Crystal record: AuCr2GaO4 (C2/m)

The starting structure is that of PdCoO2 (R-3m), with Pd replaced by equal parts of Au and Ga and Co replaced by Cr in one ordered arrangement.

PBEsol: plane-wave DFT, gave the structure
SevenNet-0: machine-learned potential, relaxed for itself

Computing times, on virtual CPUs of a shared Intel Xeon (Granite Rapids) server
Method | k-points | One run
PBEsol | 12×7×12 | 2.6 min on 4 CPUs
SevenNet-0 | n/a | under 1 s on 1 CPU
One run is the wall time to compute the 8-atom cell from scratch, at fixed geometry with those k-points, plus any analysis of its bands, orbitals and charges, which differs between methods.

The density of states is a broadened average over interpolated bands, and can be 20% or more from the value at the Fermi level itself. PBEsol often misses the gap of magnetic compounds like this one. Bulk AuCr2GaO4 was computed with parallel spins. At its relaxed geometry under PBEsol, the lower of two antiparallel starts ends about 55 meV per magnetic atom lower, so the moment, gap and stability given are not the ground state's.

Property | PBEsol | SevenNet-0
Formation energy (eV/atom) | −1.420 | n/a
Spin moment per atom (μB) | 0.71 | n/a
Volume per atom (Å³) | 11.49 | 11.99
Bulk modulus (GPa) | n/a | 113
Density of states at E_F (states/eV per atom) | 0.25 | n/a

It has no band gap in PBEsol.

At 0 K, PBEsol finds no imaginary vibration at the zone centre, though SevenNet-0 finds it unstable, with imaginary vibration at the zone centre (down to 45i cm⁻¹).

The crystal is monoclinic (C2/m). Its primitive cell in JSON:
{"lattice_angstrom": [[-2.9278, 0.0, 0.0], [0.0, -0.6808, 4.9737], [1.4639, 6.3141, 0.0]], "species": ["O", "O", "O", "O", "Cr", "Cr", "Ga", "Au"], "fractional": [[0.33, 0.4417, 0.66], [0.1693, 0.0559, 0.3387], [0.8307, 0.9441, 0.6613], [0.67, 0.5583, 0.34], [0.75, 0.2523, 0.4999], [0.25, 0.7477, 0.5001], [0.5, 0.5, 0.0], [0.0, 0.0, 0.0]]}